Relaxed structures from a DFT study of Br on N's site in Si3N4 (P31c)

They can include metastable forms and reference structures, such as a clean host or a free molecule. Learned potentials proposed many of the starting structures, and made any amorphous part.

A periodic cell (BrN47Si36, charge +1, atomic moments summing to 0.5 μB), relaxed in r2SCAN:
84
Lattice="3.8763 -6.7139 5.6197 -7.7525 0 5.6197 -3.8763 -6.7139 -5.6197" pbc="T T T"
Br -3.792 -6.796 -3.976
N -6.426 -6.705 -2.55
N -2.601 -8.961 -2.512
N -2.605 -4.48 -2.542
N -5.037 -9.335 -1.301
N -8.807 -6.369 -1.272
N -1.019 -6.383 -1.315
N -5.571 -4.403 -1.311
N -1.687 -11.174 -1.243
Si -3.563 -8.427 -1.179
N -3.87 -6.711 -1.196
Si -5.501 -6.127 -1.182
Si -2.55 -5.585 -1.181
N -1.119 -2.587 -1.238
Si -1.377 -9.948 -0.055
Si -7.928 -7.229 -0.055
Si -6.166 -9.605 -0.009
Si -0.227 -7.242 -0.025
Si -5.241 -3.29 -0.017
Si -2.33 -2.925 -0.042
N -2.658 -8.819 0.215
N -6.295 -6.723 0.195
N -2.669 -4.601 0.206
N -1.178 -10.681 1.531
N -5.564 -9.017 1.515
N -1.033 -7.029 1.508
N -8.69 -6.895 1.489
N -5.025 -4.09 1.514
N -1.817 -2.39 1.545
Si -2.567 -7.833 1.635
Si -5.501 -7.287 1.63
N -3.876 -6.713 1.637
Si -3.565 -5.018 1.634
Si 0.366 -11.324 1.672
Si -2.006 -0.724 1.674
Si -9.489 -8.385 1.76
N -3.891 -11.164 2.476
N -0.035 -4.509 2.496
N -7.715 -4.428 2.507
Si -4.173 -12.828 2.81
Si -2.336 -10.498 2.81
Si -5.245 -10.13 2.794
Si -0.244 -6.194 2.799
Si -7.919 -6.103 2.801
Si 1.555 -3.958 2.834
Si -6.134 -3.809 2.812
Si -1.378 -3.483 2.821
Si -9.029 -3.37 2.835
N -6.513 -11.306 3.022
N -2.671 -8.825 3.034
N -6.31 -6.686 3.018
N 1.411 -6.697 3.03
N -2.657 -4.617 3.033
N -6.512 -2.132 3.054
N -5.037 -9.298 4.313
N -1.068 -6.432 4.315
N -5.506 -4.427 4.308
Si -5.494 -6.147 4.442
Si -2.581 -5.597 4.449
Si -6.458 -12.271 4.467
Si -3.559 -8.404 4.454
N -3.877 -6.72 4.474
Si 2.238 -6.186 4.469
Si -7.366 -1.705 4.514
N -0.021 -8.974 5.258
N -7.769 -8.923 5.257
N -3.85 -2.231 5.28
Si -6.174 -9.518 5.579
Si -0.296 -7.296 5.576
Si -5.168 -3.345 5.6
N -6.535 -11.201 5.823
N -2.635 -8.842 5.839
N 1.343 -6.765 5.828
N -6.33 -6.744 5.821
N -2.67 -4.579 5.835
N -6.421 -2.184 5.863
N -5.573 -9.008 7.15
N -1.038 -7.029 7.144
N -5.086 -4.266 7.122
Si -2.564 -7.862 7.274
Si -5.508 -7.273 7.258
N -3.866 -6.742 7.28
Si -3.553 -5.051 7.258
N -3.869 -6.718 10.095

A periodic cell (BrN47Si36, charge -2), relaxed in r2SCAN:
84
Lattice="3.8763 -6.7139 5.6197 -7.7525 0 5.6197 -3.8763 -6.7139 -5.6197" pbc="T T T"
N -3.865 -6.666 -4.02
N -2.663 -8.824 -2.772
N -6.299 -6.656 -2.614
N -2.622 -4.579 -2.628
N -5.114 -9.12 -1.392
N -1.517 -11.039 -1.339
Si -3.423 -8.467 -1.26
N -8.799 -6.441 -1.254
N -0.989 -6.332 -1.288
N -1.146 -2.608 -1.309
N -3.796 -6.728 -1.194
Si -5.429 -6.164 -1.178
Si -2.541 -5.562 -1.2
N -5.445 -4.42 -1.222
Si -6.11 -9.587 -0.025
Si -7.934 -7.252 -0.001
Si -0.227 -7.181 0.026
Si -5.199 -3.269 0.029
Si -2.29 -2.864 -0.021
Si -1.771 -9.679 0.085
Br -3.816 -10.998 0.223
N -6.282 -6.729 0.209
N -2.646 -4.558 0.195
Si -10.298 -7.78 1.549
N -8.754 -6.971 1.509
N -4.991 -4.1 1.55
N -1.662 -2.297 1.496
Si 0.256 -11.654 1.611
N -1.195 -10.745 1.583
N -5.58 -9.013 1.57
Si -5.453 -7.287 1.64
N -1.006 -6.9 1.551
N -3.804 -6.768 1.642
Si -3.512 -5.051 1.622
Si -1.605 -0.561 1.614
Si -2.419 -7.954 1.698
N -7.74 -4.436 2.459
N 0.025 -4.42 2.548
Si -7.953 -6.125 2.788
Si -0.204 -6.102 2.833
Si -6.161 -3.806 2.793
Si 1.635 -3.787 2.809
Si -9.111 -3.417 2.772
Si -1.34 -3.385 2.803
Si -4.077 -12.845 2.876
N -3.861 -11.143 2.912
Si -2.256 -10.507 2.923
Si -5.234 -10.107 2.892
N -6.48 -11.311 2.997
N -6.305 -6.641 3.001
N 1.442 -6.638 3.024
N -2.599 -4.592 3.006
N -6.521 -2.118 3.011
N -2.637 -8.831 3.181
N -1.065 -6.476 4.312
N -5.564 -4.372 4.327
N -5.141 -9.213 4.388
Si -5.502 -6.104 4.443
Si 2.297 -6.037 4.429
Si -2.563 -5.593 4.425
Si -7.428 -1.677 4.416
Si -6.435 -12.274 4.451
Si -3.599 -8.398 4.525
N -3.886 -6.695 4.466
N 0.006 -8.93 5.331
N -3.836 -2.217 5.317
N -7.906 -8.858 5.364
Si -6.337 -9.529 5.623
Si -0.191 -7.231 5.614
Si -5.19 -3.246 5.595
N -6.57 -11.238 5.817
N 1.49 -6.788 5.773
N -6.323 -6.688 5.831
N -2.755 -4.554 5.773
N -6.467 -2.074 5.764
N -2.633 -8.836 5.888
N -5.62 -8.987 7.148
N -5.03 -4.083 7.112
N -0.993 -6.978 7.169
Si -3.562 -4.986 7.238
Si -2.532 -7.803 7.272
Si -5.511 -7.256 7.261
N -3.865 -6.697 7.258
N -3.852 -6.697 10.046

A periodic cell (BrN47Si36, charge -3, atomic moments summing to 0.5 μB), relaxed in r2SCAN:
84
Lattice="3.8763 -6.7139 5.6197 -7.7525 0 5.6197 -3.8763 -6.7139 -5.6197" pbc="T T T"
N -3.853 -6.682 -4.027
N -2.695 -8.828 -2.711
N -6.306 -6.652 -2.621
N -2.601 -4.573 -2.627
N -1.476 -11.086 -1.357
N -5.15 -9.102 -1.389
N -8.8 -6.446 -1.263
N -0.994 -6.339 -1.286
N -1.139 -2.609 -1.301
N -3.819 -6.669 -1.228
Si -5.439 -6.139 -1.187
Si -2.546 -5.552 -1.193
N -5.47 -4.392 -1.23
Si -3.433 -8.452 -1.103
Si -6.119 -9.582 -0.022
Si -7.944 -7.253 0.002
Si -0.222 -7.202 0.017
Si -5.204 -3.253 0.02
Si -2.288 -2.858 -0.014
Si -1.647 -9.731 0.077
Br -3.813 -10.976 0.206
N -6.302 -6.709 0.204
N -2.648 -4.544 0.202
N -8.763 -6.986 1.519
N -1.043 -6.92 1.51
N -4.996 -4.066 1.548
N -1.657 -2.291 1.496
Si 0.291 -11.683 1.618
N -1.161 -10.803 1.584
N -5.619 -9.004 1.583
Si -2.518 -7.999 1.57
Si -10.305 -7.812 1.593
Si -5.466 -7.271 1.631
Si -3.521 -5.025 1.636
Si -1.599 -0.557 1.619
N -3.851 -6.703 1.683
N -7.733 -4.441 2.463
N 0.019 -4.436 2.558
Si -7.961 -6.131 2.794
Si -0.239 -6.13 2.804
Si -6.159 -3.801 2.795
Si 1.621 -3.779 2.837
Si -9.093 -3.415 2.78
Si -1.329 -3.367 2.818
Si -4.077 -12.84 2.867
N -3.859 -11.141 2.865
Si -2.251 -10.488 2.886
Si -5.23 -10.102 2.882
N -6.473 -11.315 3
N 1.417 -6.67 3.02
N -6.318 -6.645 3.008
N -2.597 -4.573 3.015
N -6.523 -2.114 3.011
N -2.645 -8.818 3.137
N -1.076 -6.477 4.309
N -5.564 -4.372 4.329
Si -6.434 -12.281 4.449
N -5.105 -9.225 4.382
Si -5.506 -6.106 4.44
Si 2.294 -6.067 4.417
Si -2.57 -5.587 4.422
Si -7.419 -1.685 4.429
Si -3.577 -8.388 4.494
N -3.89 -6.691 4.474
N -7.815 -8.876 5.346
N 0.01 -8.922 5.324
N -3.851 -2.216 5.321
Si -6.273 -9.549 5.626
Si -0.195 -7.224 5.608
Si -5.193 -3.252 5.608
N -6.527 -11.257 5.826
N 1.486 -6.786 5.776
N -6.321 -6.681 5.835
N -2.772 -4.552 5.777
N -6.472 -2.087 5.785
N -2.63 -8.817 5.876
N -5.579 -8.99 7.149
N -5.039 -4.078 7.129
N -0.997 -6.971 7.163
Si -3.57 -4.978 7.248
Si -2.535 -7.796 7.267
Si -5.511 -7.257 7.259
N -3.869 -6.691 7.269
N -3.848 -6.711 10.047

A periodic cell (BrN47Si36, charge -1, atomic moments summing to 0.5 μB), relaxed in r2SCAN:
84
Lattice="3.8763 -6.7139 5.6197 -7.7525 0 5.6197 -3.8763 -6.7139 -5.6197" pbc="T T T"
N -3.863 -6.675 -3.997
N -2.647 -8.821 -2.675
N -6.305 -6.647 -2.614
N -2.612 -4.576 -2.615
N -5.149 -9.109 -1.387
N -1.479 -11.052 -1.34
N -8.803 -6.44 -1.256
N -0.997 -6.35 -1.286
N -1.142 -2.604 -1.302
Si -3.518 -8.414 -1.236
N -3.822 -6.696 -1.185
Si -5.46 -6.139 -1.173
Si -2.536 -5.555 -1.188
N -5.464 -4.4 -1.233
Si -6.152 -9.569 -0.02
Si -7.953 -7.248 0.005
Si -0.221 -7.203 0.01
Si -5.199 -3.258 0.023
Si -2.285 -2.86 -0.019
Si -1.605 -9.849 0.069
Br -3.762 -10.939 0.184
N -6.301 -6.722 0.211
N -2.643 -4.552 0.203
N -8.762 -6.981 1.525
N -1.009 -6.926 1.534
N -4.999 -4.09 1.545
N -1.662 -2.293 1.501
Si 0.295 -11.674 1.627
N -1.165 -10.755 1.587
N -5.585 -9.008 1.56
Si -10.298 -7.793 1.594
Si -5.473 -7.281 1.638
N -3.82 -6.749 1.628
Si -3.522 -5.028 1.622
Si -1.61 -0.558 1.62
Si -2.457 -7.897 1.657
N -7.738 -4.439 2.466
N 0.022 -4.42 2.555
Si -7.956 -6.124 2.793
Si -0.209 -6.11 2.826
Si -6.162 -3.802 2.797
Si 1.631 -3.794 2.817
Si -9.099 -3.413 2.782
Si -1.351 -3.385 2.802
Si -4.087 -12.854 2.87
N -3.87 -11.153 2.865
Si -2.269 -10.517 2.905
Si -5.239 -10.108 2.879
N -6.485 -11.306 3.005
N -6.308 -6.643 3.005
N 1.442 -6.632 3.018
N -2.604 -4.589 3.008
N -6.52 -2.114 3.013
N -2.661 -8.834 3.097
N -1.064 -6.469 4.309
N -5.568 -4.372 4.333
N -5.119 -9.222 4.375
Si -5.503 -6.103 4.443
Si 2.302 -6.068 4.429
Si -2.562 -5.586 4.429
Si -7.422 -1.681 4.43
Si -6.433 -12.276 4.45
Si -3.589 -8.39 4.49
N -3.883 -6.69 4.452
N 0.011 -8.928 5.324
N -3.865 -2.213 5.321
N -7.872 -8.891 5.355
Si -6.286 -9.543 5.626
Si -0.193 -7.234 5.609
Si -5.21 -3.25 5.607
N -6.552 -11.248 5.826
N 1.486 -6.779 5.779
N -6.324 -6.702 5.826
N -2.733 -4.547 5.784
N -6.49 -2.088 5.807
N -2.625 -8.82 5.858
N -5.032 -4.08 7.125
N -5.606 -8.989 7.152
N -0.998 -6.971 7.158
Si -3.558 -4.984 7.243
Si -2.535 -7.801 7.263
Si -5.505 -7.257 7.257
N -3.865 -6.693 7.255
N -3.848 -6.701 10.055

A periodic cell (BrN95Si72, charge +2), relaxed in r2SCAN:
168
Lattice="0 13.4278 0 11.6288 6.7139 0 -3.8763 6.7139 -11.2395" pbc="T T T"
Si -0.24 19.606 -11.233
Si 2.521 23.6 -11.237
N -2.912 8.916 -11.093
N 1.249 11.327 -11.012
N -2.449 13.397 -11.015
N 5.303 13.397 -11.033
N 1.206 15.579 -11.045
N -2.644 17.999 -11.019
N 1.412 20.124 -11.018
N 5.077 22.276 -11.022
Br 4.824 17.595 -10.913
N 2.712 9.345 -9.711
N -1.664 11.108 -9.698
N 2.859 13.137 -9.706
N -1.154 16.037 -9.716
N 2.166 17.827 -9.726
N 6.745 19.836 -9.694
N -1.049 19.858 -9.711
N 6.058 24.53 -9.717
Si 1.331 12.313 -9.587
Si 6.116 12.833 -9.601
Si -1.61 12.855 -9.59
N 0.014 13.433 -9.597
N 7.76 13.384 -9.587
Si 0.323 15.133 -9.608
N 6.645 15.988 -9.644
Si -2.552 18.987 -9.602
Si 2.227 19.56 -9.593
N 3.871 20.162 -9.569
Si 4.18 21.878 -9.595
Si 8.085 15.054 -9.497
Si 5.233 19.189 -9.29
N 0.012 8.946 -8.751
N 7.76 22.378 -8.751
N 3.893 15.689 -8.716
Si -0.221 7.263 -8.425
Si 1.577 9.607 -8.428
Si -1.32 9.986 -8.415
Si 3.662 13.989 -8.425
Si -2.291 16.311 -8.438
Si 5.478 16.295 -8.375
Si 2.514 16.704 -8.426
Si 7.567 20.708 -8.409
Si 6.405 23.41 -8.441
N -2.577 8.802 -8.196
N 1.208 11.291 -8.209
N -2.44 13.442 -8.209
N 5.307 13.458 -8.219
N 1.251 15.539 -8.221
N -2.654 17.993 -8.215
N 1.42 20.153 -8.207
N 5.129 22.244 -8.217
N 5.13 18.003 -8.104
N -1.016 7.01 -6.892
N 2.191 9.021 -6.903
N -1.158 10.802 -6.891
N 6.588 10.805 -6.917
N 2.849 13.735 -6.901
N -1.682 15.73 -6.911
N 6.087 15.724 -6.863
N 2.708 17.52 -6.892
N 6.724 20.44 -6.905
Si 2.248 7.289 -6.785
Si 0.316 11.722 -6.783
Si 8.064 11.712 -6.807
N 0.007 13.421 -6.786
N 7.762 13.415 -6.784
Si -1.617 14 -6.784
Si 6.129 13.989 -6.783
Si 1.318 14.545 -6.795
Si 9.087 14.528 -6.762
N 3.883 20.128 -6.778
Si 5.194 21.264 -6.781
Si 4.171 18.421 -6.71
N 3.864 11.187 -5.948
N 0.001 17.897 -5.94
N 7.75 17.896 -5.924
Si -0.204 6.154 -5.627
Si 2.519 10.148 -5.625
Si 5.433 10.536 -5.65
Si 3.643 12.872 -5.625
Si -1.346 16.858 -5.644
Si 6.408 16.86 -5.593
Si 1.563 17.242 -5.617
Si 9.323 17.24 -5.618
Si 7.533 19.583 -5.619
N 1.43 6.685 -5.402
N 5.08 8.848 -5.408
N 1.244 11.306 -5.4
N 9.001 11.299 -5.433
N 5.288 13.4 -5.41
N 1.206 15.556 -5.41
N 8.959 15.551 -5.394
N 5.116 18 -5.355
N 9.175 20.112 -5.41
N -1.165 2.615 -4.109
N -1.026 6.401 -4.102
N 2.707 9.32 -4.099
N 6.054 11.105 -4.122
N 2.843 13.119 -4.086
N 6.598 16.037 -4.07
N 2.178 17.821 -4.087
N 9.947 17.81 -4.094
N 6.717 19.843 -4.096
Si 2.239 6.125 -3.974
N 3.866 6.699 -3.978
Si 4.169 8.397 -3.997
Si 1.313 12.295 -3.978
Si 9.08 12.306 -4.043
Si 6.099 12.843 -3.994
N -0.007 13.418 -3.975
N 7.744 13.406 -3.969
Si 0.305 15.117 -3.998
Si 8.063 15.117 -3.971
Si 5.194 19.021 -3.961
Si 9.996 19.54 -3.995
N -0.004 8.931 -3.117
N 7.755 8.944 -3.082
N 3.877 15.672 -3.137
Si 6.353 9.946 -2.877
Si -0.228 7.247 -2.813
Si 7.525 7.245 -2.809
Si 1.57 9.588 -2.819
Si 9.34 9.578 -2.823
Si 3.646 13.99 -2.822
Si 5.444 16.328 -2.812
Si 2.525 16.693 -2.823
Si 10.278 16.687 -2.818
N 8.959 11.287 -2.651
N 1.412 6.715 -2.584
N 5.106 8.792 -2.617
N 1.212 11.273 -2.598
N 5.289 13.461 -2.598
N 1.239 15.537 -2.611
N 8.998 15.529 -2.592
N 5.096 18.011 -2.58
N 9.155 20.113 -2.611
Si 7.845 11.835 -1.511
N 6.457 10.866 -1.394
N 2.744 4.074 -1.279
N 6.716 7.013 -1.279
N 10.059 8.938 -1.349
N 2.186 9.016 -1.284
N 10.578 13.706 -1.273
N 2.844 13.777 -1.262
N 6.036 15.764 -1.268
N 10.465 17.505 -1.286
Si 4.209 5.017 -1.163
N 3.871 6.709 -1.163
Si 10.001 7.202 -1.208
Si 2.245 7.287 -1.172
Si 5.186 7.829 -1.177
Si 0.318 11.684 -1.173
N 0.009 13.38 -1.171
N 7.716 13.473 -1.173
Si 6.071 14.049 -1.163
Si 1.289 14.523 -1.218
Si 9.072 14.563 -1.165
N 0.031 4.502 -0.326
N 3.835 11.209 -0.318
N 7.751 17.905 -0.318
Si 10.84 9.754 -0.061
Si 1.63 3.894 0
Si 7.528 6.163 -0.003
Si 2.511 10.139 -0.005
Si 5.393 10.557 -0.03
Si 11.415 12.892 -0.003
Si 9.32 17.251 -0.011

A periodic cell (BrN95Si72), relaxed in r2SCAN:
168
Lattice="0 13.4278 0 11.6288 6.7139 0 -3.8763 6.7139 -11.2395" pbc="T T T"
Br 4.361 16.274 -11.16
Si -1.357 16.844 -11.227
Si -0.239 19.611 -11.229
N -2.854 8.888 -11.073
N 5.337 13.368 -11.062
N 1.246 11.328 -11.03
N -2.471 13.35 -11.038
N 1.195 15.592 -11.038
N -2.645 17.974 -10.988
N 1.399 20.136 -11.016
N 5.083 22.287 -11.011
Si 5.114 19.052 -9.767
N 2.713 9.371 -9.705
N -1.699 11.101 -9.707
N 2.866 13.135 -9.706
N -1.163 16.024 -9.701
N 2.154 17.84 -9.697
N -1.048 19.853 -9.698
N 6.687 19.854 -9.734
N 6.066 24.535 -9.705
Si 1.327 12.314 -9.602
Si -1.633 12.844 -9.6
Si 6.129 12.836 -9.601
N 0 13.426 -9.602
N 7.771 13.385 -9.58
Si 0.32 15.129 -9.602
N 6.677 15.974 -9.612
Si -2.549 18.98 -9.58
Si 2.219 19.581 -9.588
N 3.822 20.2 -9.561
Si 4.174 21.874 -9.587
Si 8.116 15.059 -9.514
N 0.012 8.953 -8.744
N 7.749 22.375 -8.745
N 3.867 15.646 -8.546
Si -0.231 7.269 -8.413
Si 1.578 9.613 -8.425
Si -1.328 9.988 -8.422
Si 3.654 13.954 -8.384
Si -2.307 16.303 -8.426
Si 5.458 16.323 -8.408
Si 2.511 16.713 -8.403
Si 7.509 20.685 -8.444
Si 6.404 23.415 -8.424
N 5.045 18.013 -8.32
N -2.565 8.793 -8.187
N 1.203 11.299 -8.215
N -2.467 13.445 -8.226
N 5.308 13.439 -8.211
N 1.24 15.538 -8.21
N -2.652 17.991 -8.182
N 1.403 20.164 -8.197
N 5.119 22.27 -8.206
N -1.02 7.01 -6.877
N 2.188 9.033 -6.893
N -1.152 10.806 -6.897
N 6.602 10.807 -6.893
N 2.82 13.683 -6.878
N -1.695 15.735 -6.897
N 6.096 15.746 -6.886
N 2.703 17.561 -6.895
N 6.718 20.437 -6.908
Si 2.242 7.296 -6.785
Si 0.318 11.73 -6.783
Si 8.074 11.719 -6.759
N -0.009 13.426 -6.786
N 7.759 13.422 -6.771
Si -1.638 14.003 -6.799
Si 6.129 14.007 -6.781
Si 1.311 14.542 -6.786
Si 9.085 14.53 -6.751
Si 4.196 18.455 -6.841
N 3.875 20.151 -6.789
Si 5.192 21.268 -6.792
N 3.886 11.183 -5.916
N -0.002 17.901 -5.932
N 7.762 17.901 -5.925
Si -0.217 6.155 -5.604
Si 2.533 10.152 -5.613
Si 5.46 10.534 -5.616
Si 3.655 12.866 -5.601
Si -1.355 16.869 -5.625
Si 6.41 16.87 -5.614
Si 9.331 17.243 -5.621
Si 1.572 17.257 -5.619
Si 7.526 19.59 -5.627
N 1.423 6.695 -5.396
N 5.098 8.847 -5.402
N 1.25 11.311 -5.398
N 8.993 11.304 -5.36
N 5.298 13.41 -5.398
N 1.217 15.563 -5.409
N 8.965 15.559 -5.389
N 5.132 18.041 -5.443
N 9.171 20.116 -5.417
N -1.159 2.619 -4.111
N -1.024 6.391 -4.072
N 2.728 9.322 -4.087
N 6.084 11.118 -4.096
N 2.847 13.119 -4.071
N 6.6 16.051 -4.082
N 2.188 17.83 -4.086
N 9.962 17.812 -4.101
N 6.716 19.853 -4.1
Si 2.251 6.137 -3.979
N 3.879 6.719 -3.976
Si 4.21 8.418 -3.976
Si 1.317 12.298 -3.969
Si 6.123 12.852 -3.966
N -0.005 13.421 -3.974
N 7.76 13.418 -3.954
Si 0.309 15.128 -3.99
Si 8.067 15.122 -3.966
Si 5.19 19.023 -4
Si 9.995 19.543 -4.007
Si 9.076 12.285 -3.913
N 0.007 8.94 -3.133
N 3.883 15.677 -3.133
N 7.779 8.973 -3.026
Si -0.219 7.258 -2.809
Si 7.523 7.265 -2.806
Si 1.583 9.581 -2.815
Si 9.384 9.597 -2.782
Si 6.41 10.044 -2.775
Si 3.652 13.996 -2.808
Si 5.452 16.323 -2.811
Si 2.531 16.699 -2.82
Si 10.287 16.69 -2.819
N 1.423 6.726 -2.591
N 5.143 8.845 -2.593
N 1.229 11.264 -2.593
N 5.29 13.476 -2.598
N 1.275 15.521 -2.623
N 8.999 15.55 -2.591
N 5.074 18.011 -2.61
N 9.145 20.087 -2.621
N 9.015 11.29 -2.482
N 10.307 8.847 -1.485
N 2.705 4.094 -1.276
N 6.703 6.99 -1.285
N 2.182 9.01 -1.271
N 6.464 11.02 -1.331
N 10.597 13.747 -1.281
N 2.848 13.774 -1.259
N 6.05 15.755 -1.273
N 10.478 17.495 -1.28
Si 4.192 5.02 -1.177
N 3.872 6.718 -1.167
Si 10.057 7.157 -1.249
Si 2.238 7.278 -1.166
Si 5.19 7.845 -1.174
Si 0.344 11.654 -1.157
N 0.052 13.335 -1.167
N 7.744 13.473 -1.18
Si 6.115 14.014 -1.166
Si 1.292 14.529 -1.207
Si 9.062 14.57 -1.162
Si 8.101 11.754 -1.008
N -0.078 4.461 -0.304
N 3.827 11.208 -0.296
N 7.758 17.905 -0.318
Si 1.554 3.87 -0.005
Si 7.541 6.163 -0.01
Si 10.633 9.741 -0.047
Si 5.408 10.591 -0.019
Si 11.363 12.873 -0.004
Si 6.4 16.881 -0.005
Si 9.328 17.251 0

A periodic cell (BrN95Si72, charge -2), relaxed in r2SCAN:
168
Lattice="0 13.4278 0 11.6288 6.7139 0 -3.8763 6.7139 -11.2395" pbc="T T T"
Si 5.97 17.146 -11.156
Si -0.197 19.6 -11.238
Si 7.516 19.638 -11.204
Si 2.521 23.559 -11.218
Si 5.442 23.972 -11.234
N 5.35 13.316 -11.079
N 1.091 15.572 -11.076
N -2.704 8.871 -11.021
N 1.232 11.294 -10.993
N -2.458 13.429 -11.014
Br 3.919 15.829 -11.029
N -2.617 18.034 -11.032
N 1.454 20.111 -11.015
N 5.084 22.276 -11.02
N 2.729 9.296 -9.693
N -1.741 11.127 -9.713
N 2.863 13.138 -9.689
N -1.168 16.056 -9.706
N 6.537 16.074 -9.651
N 2.159 17.817 -9.666
N -1.016 19.849 -9.712
N 6.734 19.921 -9.676
N 6.062 24.537 -9.701
Si 1.326 12.313 -9.586
Si 6.129 12.85 -9.612
Si -1.641 12.852 -9.594
N -0.003 13.426 -9.585
N 7.751 13.443 -9.603
Si 0.301 15.136 -9.605
Si 7.992 15.176 -9.614
Si -2.556 19.046 -9.622
Si 2.283 19.544 -9.59
N 3.932 20.06 -9.586
Si 4.211 21.777 -9.602
Si 5.317 18.877 -9.539
N -0.005 8.969 -8.749
N 7.756 22.404 -8.723
Si -1.375 9.993 -8.452
Si -0.213 7.28 -8.441
Si 1.575 9.6 -8.431
Si 3.655 13.977 -8.364
Si -2.304 16.34 -8.44
Si 7.539 20.724 -8.407
Si 6.389 23.414 -8.434
N 3.877 15.681 -8.336
Si 5.482 16.336 -8.316
Si 2.511 16.724 -8.35
N -2.642 8.832 -8.229
N 1.214 11.292 -8.205
N 5.305 13.447 -8.21
N -2.45 13.468 -8.204
N 1.24 15.536 -8.211
N -2.668 18.024 -8.245
N 1.437 20.187 -8.22
N 5.121 22.246 -8.211
N 5.142 18.018 -8.044
N -1.023 7.041 -6.908
N 2.176 9.033 -6.889
N -1.167 10.812 -6.907
N 6.583 10.819 -6.913
N 2.798 13.654 -6.876
N -1.682 15.754 -6.915
N 2.666 17.615 -6.855
N 6.737 20.472 -6.873
Si 2.247 7.299 -6.784
Si 0.31 11.726 -6.786
Si 8.061 11.736 -6.834
N -0.01 13.428 -6.776
N 7.757 13.429 -6.799
Si -1.633 14.02 -6.784
Si 6.131 14.006 -6.778
Si 1.31 14.542 -6.783
Si 9.062 14.566 -6.806
N 6.146 15.73 -6.821
Si 5.197 21.267 -6.783
Si 4.178 18.457 -6.709
N 3.877 20.159 -6.749
N 3.87 11.181 -5.929
N -0.005 17.92 -5.928
N 7.746 17.92 -5.905
Si -0.222 6.183 -5.63
Si 2.518 10.154 -5.615
Si 5.448 10.541 -5.631
Si 3.645 12.862 -5.603
Si -1.353 16.879 -5.642
Si 6.403 16.88 -5.572
Si 1.556 17.27 -5.593
Si 9.321 17.26 -5.622
Si 7.529 19.605 -5.601
N 9.012 11.338 -5.481
N 1.421 6.707 -5.396
N 5.085 8.856 -5.404
N 1.238 11.312 -5.394
N 5.286 13.402 -5.406
N 1.218 15.572 -5.407
N 8.96 15.572 -5.406
N 9.174 20.131 -5.399
N 5.099 18.013 -5.325
N -1.04 6.44 -4.112
N 2.716 9.334 -4.086
N 6.064 11.117 -4.119
Si 9.055 12.324 -4.064
N 2.85 13.118 -4.068
N -1.161 16.031 -4.139
N 2.168 17.839 -4.062
N 9.943 17.834 -4.09
N 6.719 19.834 -4.072
Si 2.239 6.146 -3.967
N 3.873 6.718 -3.954
Si 4.196 8.421 -3.977
Si 1.312 12.309 -3.971
Si 6.117 12.848 -3.981
N -0.001 13.431 -3.978
N 7.74 13.446 -4.01
Si 0.311 15.134 -3.982
Si 8.066 15.14 -3.976
N 6.602 16.071 -4.041
Si 9.993 19.572 -3.97
Si 5.189 19.017 -3.922
N 7.748 8.949 -3.097
N -0.001 8.959 -3.138
N 3.871 15.683 -3.099
Si -0.236 7.273 -2.816
Si 7.524 7.264 -2.79
Si 1.568 9.605 -2.811
Si 9.362 9.594 -2.819
Si 6.406 10.019 -2.813
N 8.927 11.27 -2.776
Si 3.653 13.993 -2.794
Si 5.447 16.314 -2.771
Si 2.512 16.713 -2.784
Si 10.28 16.707 -2.811
N 1.409 6.751 -2.593
N 5.13 8.827 -2.6
N 1.204 11.29 -2.594
N 5.302 13.475 -2.605
N 1.26 15.531 -2.608
N 9.005 15.547 -2.597
N 9.173 20.166 -2.59
N 5.056 17.997 -2.543
N 10.094 9.066 -1.35
N 6.497 11.003 -1.39
N 2.644 4.112 -1.25
N 6.655 6.914 -1.311
N 2.18 9.036 -1.28
Si 8.184 11.655 -1.255
N 2.857 13.756 -1.26
N 10.613 13.771 -1.272
N 6.071 15.716 -1.254
N 10.473 17.512 -1.275
N 3.846 6.699 -1.16
Si 2.23 7.301 -1.164
Si 10.034 7.357 -1.186
Si 5.165 7.815 -1.185
Si 0.313 11.729 -1.167
N 0.019 13.422 -1.176
N 7.803 13.404 -1.19
Si 6.164 13.963 -1.172
Si 1.306 14.571 -1.157
Si 9.073 14.553 -1.169
Si 4.145 4.996 -1.126
N 3.892 11.202 -0.301
N 11.476 11.249 -0.253
N 7.737 17.891 -0.287
Si 1.418 3.856 0.001
Si 7.54 6.164 -0.004
Si 2.551 10.164 -0.004
Si 5.496 10.541 -0.025
